Relaxed structures from a DFT study of Re on Si's site in SiO2 (P3221)

They can include metastable forms and reference structures, such as a clean host or a free molecule. Learned potentials proposed many of the starting structures, and made any amorphous part.

A periodic cell (O108ReSi53, charge -1, atomic moments summing to 1.9 μB), relaxed in r2SCAN:
162
Lattice="7.3794 -4.2605 -10.8317 0 8.521 -10.8317 7.3794 4.2605 10.8317" pbc="T T T"
O 5.68 3.623 -16.883
O 8.366 5.011 -16.917
Si 6.226 2.257 -16.232
Si 8.582 6.387 -16.136
O 7.71 2.427 -15.638
O 7.685 6.25 -14.787
Si 8.721 1.99 -14.461
Si 11.116 6.236 -14.485
Si 6.157 6.342 -14.33
O 8.193 0.616 -13.796
O 5.645 4.928 -13.751
O 10.642 4.887 -13.746
O 11.158 7.414 -13.368
O 8.739 3.125 -13.306
O 6.109 7.476 -13.173
Si 7.255 -0.007 -12.639
Si 4.735 4.257 -12.598
Si 9.669 4.256 -12.632
O 6.301 1.112 -11.97
O 8.723 5.385 -11.98
O 3.787 5.364 -11.928
O 8.219 -0.621 -11.498
O 5.715 3.623 -11.48
O 10.575 3.618 -11.454
O 13.038 7.822 -11.549
O 3.267 7.887 -11.54
O 8.135 7.896 -11.491
Si 6.229 2.247 -10.822
Si 3.75 6.538 -10.807
Si 8.675 6.522 -10.839
O 7.692 2.459 -10.182
O 5.236 6.741 -10.209
O 10.144 6.761 -10.211
O 10.151 1.697 -9.687
O 5.212 1.796 -9.651
O 7.693 6.028 -9.655
O 12.611 6.009 -9.697
O 7.714 -2.403 -9.638
O 2.742 6.08 -9.642
Si 1.222 6.408 -9.168
Si 11.156 6.26 -9.051
Si 6.232 -2.248 -9.042
Si 3.753 2.047 -9.011
Si 8.7 1.952 -9.025
Si 6.226 6.267 -9.028
O 3.53 8.896 -8.763
O 1.023 7.832 -8.477
O 8.181 0.585 -8.353
O 5.709 4.892 -8.366
O 10.644 4.869 -8.412
O 8.183 9.163 -8.397
O 13.06 9.163 -8.401
O 6.212 -1.103 -7.902
O 8.777 3.099 -7.887
O 3.793 3.186 -7.864
O 6.313 7.394 -7.877
O 11.224 7.379 -7.887
Si 7.222 -0.053 -7.211
Si 9.714 4.243 -7.25
Si 4.739 4.321 -7.204
Re 2.389 8.535 -7.247
Si 7.252 8.527 -7.231
Si 12.158 8.523 -7.227
O 6.328 1.125 -6.556
O 11.176 1.087 -6.59
O 8.796 5.402 -6.609
O 3.855 5.513 -6.575
O 6.315 9.662 -6.586
O 11.218 9.659 -6.563
O 13.588 5.364 -6.531
O 8.117 -0.791 -6.102
O 5.657 3.634 -6.058
O 10.634 3.609 -6.084
O 0.802 3.678 -6.092
O 8.185 7.889 -6.068
O 3.251 -0.616 -6.039
O 3.456 8.143 -5.685
Si 3.765 -2.006 -5.398
Si 11.129 2.217 -5.435
Si 1.315 2.307 -5.425
Si 6.211 2.262 -5.418
Si 8.738 6.511 -5.437
Si 3.829 6.608 -5.365
O 10.103 -1.835 -4.818
O 7.664 2.531 -4.767
O 12.584 2.468 -4.786
O 2.766 2.559 -4.762
O 5.345 6.664 -4.804
O 10.2 6.766 -4.801
O 5.216 -1.752 -4.743
O 5.207 1.747 -4.258
O 10.115 1.739 -4.27
O 5.22 10.289 -4.257
O 2.822 6.022 -4.225
O 7.79 5.958 -4.25
O 12.643 6.054 -4.183
O 10.129 10.27 -4.242
Si 3.757 2.01 -3.605
Si 8.662 1.988 -3.617
Si 13.606 2.005 -3.623
Si 6.312 6.158 -3.638
Si 11.16 6.265 -3.597
Si 8.663 10.512 -3.61
O 3.184 0.634 -2.999
O 8.111 0.609 -2.989
O 13.097 0.621 -2.977
O 5.751 4.777 -3.029
O 10.626 4.87 -2.985
O 8.118 9.137 -2.963
O 13.682 3.126 -2.462
O 6.348 7.244 -2.45
O 8.72 11.645 -2.465
O 3.867 3.088 -2.403
O 8.763 3.101 -2.446
O 11.183 7.371 -2.419
Si 12.121 -0.017 -1.857
Si 2.285 -0.004 -1.815
Si 7.184 0.031 -1.794
Si 4.813 4.257 -1.821
Si 9.698 4.252 -1.814
Si 7.179 8.468 -1.825
O 6.092 9.527 -1.272
O 11.204 1.13 -1.186
O 6.344 1.247 -1.162
O 3.88 5.42 -1.208
O 8.772 5.407 -1.178
O 1.356 1.122 -1.132
O 10.633 3.632 -0.651
O 5.795 3.741 -0.646
O 8.118 7.898 -0.635
Si 6.162 10.672 -0.126
Si 11.175 2.249 -0.02
Si 1.352 2.266 0.014
Si 6.336 2.367 -0.005
Si 3.765 6.503 -0.011
Si 8.672 6.52 -0.01
O 7.695 10.738 0.315
O 2.835 2.481 0.608
O 12.652 2.48 0.571
O 7.819 2.562 0.598
O 5.215 6.771 0.64
O 10.123 6.775 0.646
O 7.674 5.98 1.142
O 10.216 1.758 1.19
O 5.373 1.907 1.182
Si 3.858 1.921 1.746
Si 8.747 2.016 1.805
Si 6.227 6.268 1.797
O 5.676 4.904 2.455
O 10.635 4.919 2.474
O 8.141 9.369 2.527
O 6.357 7.425 2.912
O 3.867 3.021 2.952
O 8.788 3.128 2.976
Si 4.746 4.212 3.587
Si 9.708 4.279 3.63
Si 7.233 8.595 3.6
O 8.77 5.422 4.269
O 5.706 3.639 4.758
Si 6.218 2.257 5.407
O 7.682 2.492 6.043
O 7.687 6.059 6.563

A periodic cell (O108ReSi53, charge -1, atomic moments summing to 1.9 μB), relaxed in r2SCAN:
162
Lattice="7.3794 -4.2605 -10.8317 0 8.521 -10.8317 7.3794 4.2605 10.8317" pbc="T T T"
O 8.178 5.143 -17.042
O 5.661 3.625 -16.866
Si 6.226 2.263 -16.224
O 7.699 2.465 -15.617
O 7.673 6.254 -14.788
Si 8.753 2.038 -14.475
Si 11.106 6.242 -14.524
Si 6.146 6.365 -14.313
O 8.295 0.637 -13.801
O 10.649 4.89 -13.777
O 5.622 4.969 -13.711
O 11.139 7.445 -13.431
O 8.746 3.149 -13.296
O 6.113 7.509 -13.168
Si 7.35 0.01 -12.643
Si 4.718 4.28 -12.564
Si 9.688 4.277 -12.638
O 6.39 1.137 -11.993
O 8.753 5.422 -11.996
O 3.763 5.364 -11.854
O 12.995 7.819 -11.562
O 8.288 -0.617 -11.481
O 5.712 3.63 -11.468
O 10.601 3.644 -11.462
O 3.272 7.911 -11.499
O 8.135 7.918 -11.475
Si 6.257 2.255 -10.833
Si 8.678 6.539 -10.836
Si 3.73 6.559 -10.751
O 7.704 2.509 -10.172
O 5.22 6.756 -10.166
O 10.141 6.778 -10.198
O 7.698 -2.437 -9.658
O 10.159 1.73 -9.687
O 5.232 1.759 -9.684
O 7.687 6.019 -9.677
O 12.601 6.011 -9.698
O 2.705 6.161 -9.577
Si 1.165 6.393 -9.11
Si 6.227 -2.249 -9.045
Si 3.779 2.017 -9.031
Si 8.709 1.982 -9.022
Si 6.234 6.261 -9.016
Si 11.152 6.268 -9.041
O 3.645 8.894 -8.495
O 8.175 0.609 -8.37
O 5.723 4.871 -8.382
O 10.644 4.876 -8.402
O 8.209 9.136 -8.388
O 13.043 9.17 -8.401
O 0.872 7.716 -8.259
O 6.238 -1.107 -7.901
O 3.837 3.139 -7.868
O 8.788 3.106 -7.862
O 11.218 7.386 -7.877
O 6.357 7.362 -7.847
Si 7.215 -0.018 -7.226
Si 4.762 4.295 -7.214
Si 9.721 4.257 -7.231
Si 7.269 8.522 -7.215
Si 12.154 8.528 -7.219
Re 2.269 8.536 -7.134
O 6.3 1.146 -6.581
O 11.207 1.12 -6.579
O 8.803 5.419 -6.597
O 3.857 5.465 -6.59
O 6.364 9.694 -6.594
O 11.218 9.67 -6.56
O 13.617 5.381 -6.533
O 8.112 -0.695 -6.073
O 5.689 3.644 -6.056
O 10.644 3.631 -6.061
O 0.802 3.67 -6.079
O 3.267 -0.6 -6.037
O 8.192 7.902 -6.032
O 3.78 8.143 -5.971
Si 3.77 -1.994 -5.397
Si 11.153 2.242 -5.417
Si 1.333 2.297 -5.427
Si 6.224 2.266 -5.421
Si 8.754 6.521 -5.416
Si 3.906 6.632 -5.448
Si 8.523 -2.074 -5.324
O 10.072 -1.899 -4.871
O 2.781 2.548 -4.756
O 7.687 2.51 -4.784
O 12.606 2.499 -4.765
O 5.396 6.583 -4.815
O 10.222 6.78 -4.797
O 5.219 -1.736 -4.737
O 10.139 1.749 -4.255
O 5.229 1.754 -4.253
O 2.841 6.188 -4.294
O 5.212 10.302 -4.282
O 7.834 5.955 -4.211
O 12.647 6.046 -4.174
O 10.138 10.28 -4.24
Si 3.778 2.011 -3.597
Si 8.678 1.995 -3.615
Si 13.638 2.019 -3.616
Si 6.345 6.138 -3.616
Si 11.17 6.279 -3.584
Si 8.677 10.52 -3.599
O 3.219 0.63 -2.984
O 8.126 0.619 -2.974
O 13.102 0.645 -2.968
O 5.803 4.766 -2.971
O 10.626 4.894 -2.961
O 8.138 9.139 -2.961
O 8.76 3.119 -2.455
O 13.769 3.147 -2.467
O 6.35 7.26 -2.458
O 3.883 3.098 -2.402
O 11.187 7.392 -2.41
O 8.751 11.638 -2.442
Si 12.102 -0.004 -1.878
Si 2.308 0.001 -1.803
Si 7.189 0.058 -1.779
Si 4.824 4.26 -1.791
Si 9.69 4.265 -1.805
Si 7.192 8.475 -1.827
O 6.12 9.544 -1.264
O 11.191 1.144 -1.2
O 6.348 1.276 -1.155
O 3.884 5.436 -1.206
O 8.756 5.407 -1.155
O 1.369 1.133 -1.147
O 10.622 3.637 -0.643
O 5.763 3.743 -0.583
O 8.128 7.907 -0.634
Si 6.154 10.691 -0.119
Si 1.372 2.246 0.03
Si 11.167 2.252 -0.022
Si 6.322 2.365 0.034
Si 3.779 6.525 -0.013
Si 8.679 6.532 0.005
O 7.678 10.814 0.355
O 12.641 2.487 0.573
O 7.809 2.556 0.629
O 5.228 6.781 0.645
O 10.143 6.773 0.642
O 2.838 2.373 0.681
O 10.214 1.748 1.186
O 5.376 1.87 1.217
O 7.688 6.017 1.173
Si 3.878 1.874 1.84
Si 8.752 2 1.819
Si 6.227 6.272 1.812
O 5.688 4.894 2.449
O 10.647 4.89 2.446
O 8.12 9.274 2.476
O 3.864 3.049 2.977
O 8.805 3.107 2.996
O 6.315 7.403 2.96
Si 4.76 4.23 3.598
Si 9.724 4.274 3.62
Si 7.225 8.57 3.61
O 8.796 5.431 4.247
O 5.723 3.661 4.769
Si 6.235 2.273 5.405
O 7.683 2.516 6.074
O 7.705 6.028 6.552

A periodic cell (O48ReSi23, charge +3), relaxed in HSE06:
72
Lattice="-4.9196 -8.521 0 -9.8392 0 0 0 0 -10.8317" pbc="T T T"
O -9.555 -1.841 -10.273
O -12.011 -6.006 -10.242
O -7.013 -6.018 -10.219
O -4.624 -1.698 -10.177
O -9.479 -6.684 -9.698
O -7.042 -2.496 -9.678
O -2.162 -2.502 -9.667
O -4.553 -6.804 -9.604
Si -8.56 -2.505 -9.255
Si -10.905 -6.294 -9.167
Si -6.055 -6.544 -9.035
Si -3.615 -2.231 -9.034
O -6.571 -7.917 -8.379
O -11.476 -7.823 -8.421
O -9.032 -3.723 -8.375
O -4.158 -3.616 -8.41
O -8.551 -1.205 -7.961
O -10.956 -5.385 -7.864
O -5.977 -5.433 -7.856
O -3.563 -1.133 -7.853
Si -5.075 -4.255 -7.273
Si -9.994 -4.266 -7.171
Re -7.577 -0.004 -7.22
Si -2.606 0.001 -7.222
O -8.481 -7.385 -6.592
O -10.896 -3.086 -6.589
O -6.037 -3.134 -6.58
O -13.473 -7.318 -6.479
O -4.115 -4.8 -6.068
O -1.654 -0.604 -6.063
O -9.08 -4.904 -6.032
O -6.557 -0.697 -6.02
Si -8.535 -6.29 -5.409
Si -10.975 -1.978 -5.409
Si -5.986 -2.227 -5.276
Si -3.642 -6.017 -5.189
O -11.962 -6.026 -4.767
O -7.083 -6.02 -4.774
O -9.473 -1.718 -4.839
O -4.561 -1.838 -4.742
O -9.544 -6.824 -4.267
O -4.635 -6.68 -4.17
O -7.092 -2.518 -4.202
O -2.093 -2.505 -4.225
Si -10.959 -6.562 -3.566
Si -6.142 -6.498 -3.56
Si -8.58 -2.256 -3.592
Si -3.538 -2.304 -3.548
O -11.563 -7.937 -3
O -6.601 -7.913 -2.973
O -4.098 -3.705 -2.97
O -9.126 -3.641 -3.011
O -10.901 -5.464 -2.403
O -6.069 -5.366 -2.422
O -8.5 -1.152 -2.433
O -3.539 -1.171 -2.415
Si -12.488 -8.52 -1.806
Si -10.005 -4.264 -1.812
Si -5.084 -4.255 -1.798
Si -2.613 0.001 -1.805
O -13.42 -7.366 -1.181
O -8.46 -7.348 -1.197
O -10.99 -3.153 -1.189
O -5.981 -3.055 -1.21
O -4.208 -4.878 -0.597
O -9.021 -4.816 -0.638
O -6.645 -0.583 -0.611
O -1.685 -0.607 -0.634
Si -8.458 -6.217 -0.062
Si -1.223 -2.022 -0.05
Si -3.66 -6.264 -0.019
Si -6.039 -1.958 -0.046

A periodic cell (O48ReSi23, charge +2, net moment 1 μB), relaxed in HSE06:
72
Lattice="-4.9196 -8.521 0 -9.8392 0 0 0 0 -10.8317" pbc="T T T"
Si -3.638 -6.272 -10.827
O -9.548 -1.905 -10.341
O -11.99 -6.041 -10.219
O -7.003 -6.016 -10.238
O -4.627 -1.7 -10.162
O -9.454 -6.669 -9.692
O -7.055 -2.484 -9.653
O -2.167 -2.518 -9.685
O -4.557 -6.777 -9.59
Si -8.577 -2.407 -9.203
Si -10.901 -6.39 -9.125
Si -6.059 -6.523 -9.033
Si -3.611 -2.241 -9.03
O -11.353 -7.908 -8.456
O -6.573 -7.898 -8.376
O -4.149 -3.622 -8.396
O -9.05 -3.654 -8.346
O -8.629 -1.055 -8.126
O -10.934 -5.412 -7.862
O -6.018 -5.396 -7.873
O -3.534 -1.138 -7.856
Si -5.082 -4.252 -7.259
Si -10 -4.27 -7.179
Re -7.543 -0.003 -7.217
Si -2.59 -0.001 -7.218
O -8.455 -7.385 -6.581
O -10.935 -3.125 -6.566
O -6.016 -3.107 -6.579
O -13.549 -7.465 -6.316
O -4.138 -4.869 -6.087
O -1.655 -0.624 -6.057
O -9.071 -4.902 -6.039
O -6.437 -0.615 -5.972
Si -8.532 -6.284 -5.405
Si -10.978 -2 -5.404
Si -5.982 -2.137 -5.309
Si -3.66 -6.117 -5.235
O -11.977 -6.039 -4.785
O -9.475 -1.748 -4.847
O -7.089 -6.009 -4.749
O -4.535 -1.859 -4.742
O -9.549 -6.825 -4.275
O -7.071 -2.49 -4.217
O -2.082 -2.509 -4.199
O -4.63 -6.624 -4.098
Si -10.977 -6.562 -3.595
Si -8.557 -2.255 -3.609
Si -6.141 -6.472 -3.532
Si -3.537 -2.314 -3.541
O -11.563 -7.928 -2.988
O -6.6 -7.894 -2.956
O -9.102 -3.637 -3.012
O -4.096 -3.698 -2.932
O -10.9 -5.458 -2.437
O -6.096 -5.347 -2.383
O -3.54 -1.163 -2.422
O -8.501 -1.145 -2.449
Si -10.004 -4.268 -1.834
Si -5.081 -4.256 -1.77
Si -7.569 -0.002 -1.802
Si -2.614 -0.001 -1.801
O -13.422 -7.381 -1.156
O -8.462 -7.36 -1.184
O -11.019 -3.175 -1.224
O -5.977 -3.064 -1.169
O -9.022 -4.827 -0.669
O -4.183 -4.889 -0.59
O -6.642 -0.595 -0.617
O -1.685 -0.629 -0.643
Si -8.46 -6.211 -0.063
Si -1.222 -2.053 -0.072
Si -6.054 -1.961 -0.011

A periodic cell (O48ReSi23, charge +1, net moment 2 μB), relaxed in HSE06:
72
Lattice="-4.9196 -8.521 0 -9.8392 0 0 0 0 -10.8317" pbc="T T T"
Si -3.621 -6.239 -10.825
Si -6.071 -1.954 -10.819
O -9.529 -1.87 -10.279
O -11.975 -5.958 -10.247
O -7.014 -6.006 -10.216
O -4.625 -1.703 -10.165
O -9.473 -6.679 -9.698
O -2.164 -2.506 -9.692
O -4.556 -6.737 -9.6
O -7.062 -2.468 -9.633
Si -10.936 -6.431 -9.129
Si -8.572 -2.379 -9.109
Si -6.046 -6.488 -9.016
Si -3.604 -2.228 -9.033
O -11.446 -7.907 -8.581
O -6.555 -7.864 -8.358
O -9.061 -3.74 -8.423
O -4.137 -3.6 -8.378
O -10.943 -5.45 -7.854
O -6.007 -5.352 -7.865
O -8.676 -1.233 -7.914
O -3.51 -1.116 -7.872
Re -12.47 -8.505 -7.192
Si -7.484 -8.517 -7.211
Si -9.989 -4.302 -7.219
Si -5.081 -4.205 -7.23
O -8.435 -7.399 -6.554
O -10.899 -3.14 -6.587
O -6.02 -3.054 -6.582
O -13.66 -7.309 -6.484
O -9.053 -4.909 -6.064
O -1.64 -0.645 -6.06
O -4.156 -4.782 -6.029
O -6.463 -0.587 -5.862
Si -8.526 -6.278 -5.402
Si -10.948 -2.022 -5.421
Si -3.677 -6.131 -5.318
Si -5.992 -2.075 -5.306
O -11.99 -6.07 -4.835
O -9.463 -1.76 -4.829
O -7.084 -6.004 -4.744
O -4.527 -1.848 -4.736
O -9.548 -6.79 -4.265
O -7.04 -2.527 -4.19
O -2.071 -2.534 -4.227
O -4.612 -6.606 -4.119
Si -11 -6.536 -3.626
Si -8.524 -2.256 -3.604
Si -3.52 -2.311 -3.559
Si -6.111 -6.456 -3.542
O -11.546 -7.894 -2.965
O -9.079 -3.63 -2.998
O -6.566 -7.874 -2.947
O -4.088 -3.674 -2.918
O -10.936 -5.402 -2.489
O -8.479 -1.128 -2.456
O -6.086 -5.329 -2.394
O -3.482 -1.162 -2.435
Si -12.477 -8.504 -1.796
Si -7.493 -8.519 -1.797
Si -10.002 -4.264 -1.841
Si -5.084 -4.231 -1.771
O -8.435 -7.378 -1.167
O -10.976 -3.152 -1.204
O -5.988 -3.054 -1.155
O -13.411 -7.365 -1.143
O -9.029 -4.863 -0.697
O -4.188 -4.867 -0.596
O -6.631 -0.588 -0.62
O -1.642 -0.619 -0.638
Si -8.467 -6.224 -0.046
Si -1.178 -2.036 -0.044

A periodic cell (O48ReSi23, net moment 1 μB), relaxed in HSE06:
72
Lattice="-4.9196 -8.521 0 -9.8392 0 0 0 0 -10.8317" pbc="T T T"
Si -13.446 -6.273 -10.804
Si -6.096 -1.963 -10.78
O -9.537 -1.976 -10.398
O -6.992 -5.999 -10.275
O -11.963 -6.037 -10.217
O -4.632 -1.722 -10.163
O -9.426 -6.633 -9.705
O -2.177 -2.527 -9.713
O -4.573 -6.732 -9.596
O -7.096 -2.414 -9.592
Si -10.897 -6.495 -9.101
Si -8.624 -2.222 -9.101
Si -6.067 -6.487 -9.039
Si -3.612 -2.25 -9.032
O -11.253 -7.998 -8.586
O -6.603 -7.857 -8.388
O -4.138 -3.623 -8.379
O -9.062 -3.554 -8.311
O -8.821 -0.89 -8.198
O -10.891 -5.42 -7.899
O -6.065 -5.335 -7.907
O -3.505 -1.135 -7.878
Si -7.496 -8.52 -7.221
Si -9.998 -4.265 -7.208
Si -5.079 -4.255 -7.233
Re -7.469 -0.005 -7.225
O -8.426 -7.384 -6.567
O -10.982 -3.18 -6.539
O -5.969 -3.097 -6.544
O -13.734 -7.63 -6.253
O -4.15 -4.969 -6.127
O -9.062 -4.899 -6.06
O -1.686 -0.661 -6.052
O -6.338 -0.522 -5.854
Si -8.533 -6.272 -5.41
Si -10.987 -2.031 -5.405
Si -3.704 -6.302 -5.343
Si -5.977 -2.023 -5.34
O -12.016 -6.109 -4.851
O -9.493 -1.789 -4.846
O -7.098 -5.997 -4.73
O -4.507 -1.885 -4.734
O -9.551 -6.802 -4.279
O -7.043 -2.484 -4.226
O -2.072 -2.522 -4.169
O -4.618 -6.554 -4.048
Si -11.015 -6.558 -3.662
Si -8.525 -2.246 -3.639
Si -6.126 -6.445 -3.523
Si -3.539 -2.321 -3.534
O -11.542 -7.902 -2.958
O -9.074 -3.619 -3.014
O -6.587 -7.876 -2.949
O -4.117 -3.669 -2.874
O -10.931 -5.413 -2.533
O -8.497 -1.121 -2.484
O -6.123 -5.334 -2.353
O -3.526 -1.152 -2.426
Si -10.018 -4.265 -1.882
Si -7.561 0.001 -1.805
Si -2.597 0 -1.804
Si -5.098 -4.254 -1.731
O -11.046 -3.184 -1.263
O -8.448 -7.368 -1.183
O -13.416 -7.397 -1.128
O -6.011 -3.105 -1.081
O -9.04 -4.852 -0.736
O -1.669 -0.645 -0.656
O -4.157 -4.9 -0.596
O -6.625 -0.619 -0.65
Si -8.46 -6.199 -0.077
Si -1.207 -2.078 -0.089

A periodic cell (O48ReSi23, charge -1, net moment 2 μB), relaxed in HSE06:
72
Lattice="-4.9196 -8.521 0 -9.8392 0 0 0 0 -10.8317" pbc="T T T"
Si -13.436 -6.305 -10.753
Si -6.14 -1.957 -10.735
O -9.562 -1.896 -10.391
O -7.015 -6.063 -10.274
O -11.971 -6.118 -10.13
O -4.66 -1.745 -10.144
O -9.448 -6.664 -9.694
O -2.203 -2.539 -9.749
O -4.602 -6.801 -9.601
O -7.161 -2.382 -9.57
Si -8.686 -2.155 -9.052
Si -10.907 -6.639 -9.009
Si -6.082 -6.534 -9.035
Si -3.623 -2.268 -9.03
O -11.172 -8.124 -8.499
O -6.602 -7.899 -8.372
O -4.116 -3.651 -8.371
O -9.146 -3.559 -8.377
O -8.92 -0.893 -8.117
O -10.875 -5.494 -7.853
O -6.068 -5.354 -7.935
O -3.501 -1.152 -7.884
Si -10.012 -4.287 -7.233
Si -5.093 -4.271 -7.242
Si -2.586 -0.022 -7.204
Re -7.51 -0.029 -7.067
O -8.361 -7.345 -6.566
O -5.995 -3.106 -6.599
O -11.008 -3.222 -6.536
O -13.864 -7.681 -6.14
O -4.191 -5.001 -6.125
O -9.025 -4.862 -6.086
O -1.76 -0.716 -6.009
O -5.949 -0.416 -6
Si -5.946 -1.933 -5.471
Si -8.511 -6.233 -5.422
Si -11.027 -2.085 -5.392
Si -3.749 -6.327 -5.321
O -12.052 -6.11 -4.841
O -4.497 -2.075 -4.779
O -9.552 -1.812 -4.824
O -7.097 -5.939 -4.697
O -9.547 -6.761 -4.308
O -7.046 -2.31 -4.332
O -2.079 -2.603 -4.14
O -4.62 -6.48 -3.971
Si -11.008 -6.526 -3.684
Si -8.502 -2.194 -3.673
Si -6.138 -6.405 -3.485
Si -3.559 -2.378 -3.538
O -6.619 -7.846 -2.953
O -8.964 -3.58 -2.985
O -11.5 -7.86 -2.936
O -4.104 -3.677 -2.763
O -10.886 -5.354 -2.585
O -8.493 -1.061 -2.52
O -3.565 -1.131 -2.51
O -6.145 -5.329 -2.284
Si -9.957 -4.24 -1.896
Si -12.463 -8.494 -1.81
Si -2.646 0 -1.838
Si -5.108 -4.264 -1.646
O -10.992 -3.169 -1.274
O -8.501 -7.386 -1.194
O -13.397 -7.373 -1.132
O -6.043 -3.123 -1.016
O -9.028 -4.872 -0.737
O -1.727 -0.662 -0.696
O -6.625 -0.625 -0.663
O -4.169 -4.918 -0.512
Si -8.494 -6.232 -0.061
Si -1.212 -2.065 -0.099

A periodic cell (O48ReSi23, charge -4, net moment 3 μB), relaxed in HSE06:
72
Lattice="-4.9196 -8.521 0 -9.8392 0 0 0 0 -10.8317" pbc="T T T"
Si -1.162 -1.996 -10.763
Si -8.633 -6.354 -10.533
Si -6.207 -1.532 -10.425
O -5.107 -6.682 -10.314
O -9.595 -1.703 -10.078
O -12.269 -6.213 -9.988
O -4.606 -1.573 -10.014
O -9.814 -6.984 -9.678
O -7.32 -6.1 -9.716
O -2.215 -2.497 -9.653
O -7.219 -2.565 -9.636
O -6.616 -0.202 -9.349
Si -3.656 -2.276 -8.956
Si -11.33 -7.089 -8.911
Si -5.91 -6.706 -8.858
Si -8.629 -2.33 -8.895
O -6.79 -8.091 -8.47
O -9.249 -3.802 -8.546
O -4.209 -3.695 -8.455
O -4.543 -7.277 -8.052
O -10.883 -5.753 -7.833
O -6.077 -5.399 -7.803
O -8.668 -1.464 -7.583
O -3.507 -1.362 -7.623
Si -10.01 -4.539 -7.335
Re -12.888 -8.073 -7.157
Si -5.079 -4.304 -7.222
Si -2.516 -0.174 -7.163
O -10.926 -3.429 -6.549
O -5.936 -3.11 -6.549
O -8.24 -7.578 -6.326
O -8.892 -5.016 -6.235
O -4.056 -4.854 -6.106
O -1.445 -0.819 -6.135
O -6.564 -0.539 -6.065
Si -13.27 -6.274 -5.535
Si -10.929 -2.24 -5.476
Si -6.066 -1.901 -5.479
Si -8.378 -6.278 -5.398
O -4.603 -1.678 -4.798
O -6.985 -5.917 -4.675
O -11.912 -5.758 -4.715
O -9.522 -2.112 -4.727
O -4.486 -6.577 -4.252
O -6.995 -2.492 -4.251
O -2.182 -2.533 -4.322
O -9.44 -6.624 -4.237
Si -10.915 -6.38 -3.641
Si -8.432 -2.305 -3.572
Si -3.569 -2.066 -3.645
Si -5.88 -6.263 -3.531
O -11.45 -7.795 -3.106
O -6.35 -7.591 -2.739
O -8.819 -3.605 -2.691
O -4.082 -3.263 -2.746
O -3.347 -0.772 -2.716
O -8.472 -0.994 -2.638
O -5.862 -5.06 -2.459
O -10.777 -5.338 -2.416
Si -12.401 -8.425 -1.961
Si -7.399 -8.33 -1.765
Si -9.861 -4.269 -1.637
Si -5.007 -3.953 -1.6
O -13.303 -7.253 -1.353
O -10.846 -3.124 -1.08
O -8.371 -7.317 -1.019
O -6.535 -0.615 -0.923
O -5.893 -2.937 -0.799
O -3.915 -4.752 -0.702
O -1.676 -0.678 -0.683
O -9.092 -4.956 -0.431
Si -3.711 -6.241 -0.097

A periodic cell (O48ReSi23, charge +1), relaxed in HSE06:
72
Lattice="-4.9196 -8.521 0 -9.8392 0 0 0 0 -10.8317" pbc="T T T"
Si -13.46 -6.278 -10.811
Si -6.071 -1.966 -10.815
O -9.551 -1.945 -10.407
O -7.01 -6.02 -10.283
O -11.98 -6.084 -10.192
O -4.629 -1.718 -10.157
O -9.436 -6.672 -9.702
O -2.171 -2.527 -9.705
O -4.584 -6.735 -9.598
O -7.082 -2.454 -9.634
Si -8.603 -2.268 -9.174
Si -10.888 -6.471 -9.093
Si -6.084 -6.499 -9.051
Si -3.609 -2.253 -9.028
O -11.242 -7.982 -8.472
O -6.585 -7.873 -8.38
O -4.135 -3.634 -8.385
O -9.068 -3.499 -8.277
O -8.681 -0.829 -8.317
O -10.883 -5.402 -7.898
O -6.085 -5.341 -7.923
O -3.513 -1.142 -7.867
Si -5.085 -4.276 -7.26
Si -10.003 -4.245 -7.186
Re -7.514 -0.003 -7.22
Si -2.585 0.001 -7.22
O -8.435 -7.378 -6.576
O -10.999 -3.172 -6.528
O -5.961 -3.117 -6.546
O -4.156 -5.029 -6.169
O -13.599 -7.697 -6.125
O -9.058 -4.888 -6.056
O -1.669 -0.645 -6.057
O -6.319 -0.539 -5.969
Si -8.53 -6.268 -5.413
Si -11.002 -2.022 -5.393
Si -3.684 -6.257 -5.27
Si -5.965 -2.05 -5.349
O -12.003 -6.067 -4.81
O -9.502 -1.787 -4.844
O -7.091 -5.996 -4.739
O -4.514 -1.851 -4.739
O -9.549 -6.802 -4.284
O -7.058 -2.437 -4.251
O -2.087 -2.509 -4.163
O -4.632 -6.578 -4.036
Si -10.992 -6.552 -3.628
Si -8.537 -2.243 -3.631
Si -6.15 -6.457 -3.514
Si -3.554 -2.317 -3.53
O -11.547 -7.909 -2.972
O -6.619 -7.888 -2.959
O -9.061 -3.624 -3.002
O -4.129 -3.69 -2.92
O -10.911 -5.425 -2.491
O -8.499 -1.123 -2.474
O -3.556 -1.167 -2.407
O -6.127 -5.348 -2.347
Si -10.01 -4.254 -1.862
Si -12.482 -8.519 -1.805
Si -2.63 0.001 -1.804
Si -5.09 -4.264 -1.749
O -11.046 -3.167 -1.268
O -8.483 -7.356 -1.205
O -13.421 -7.395 -1.137
O -5.988 -3.089 -1.124
O -9.054 -4.833 -0.689
O -4.147 -4.896 -0.605
O -6.63 -0.609 -0.636
O -1.701 -0.629 -0.646
Si -8.478 -6.207 -0.081
Si -1.23 -2.062 -0.096
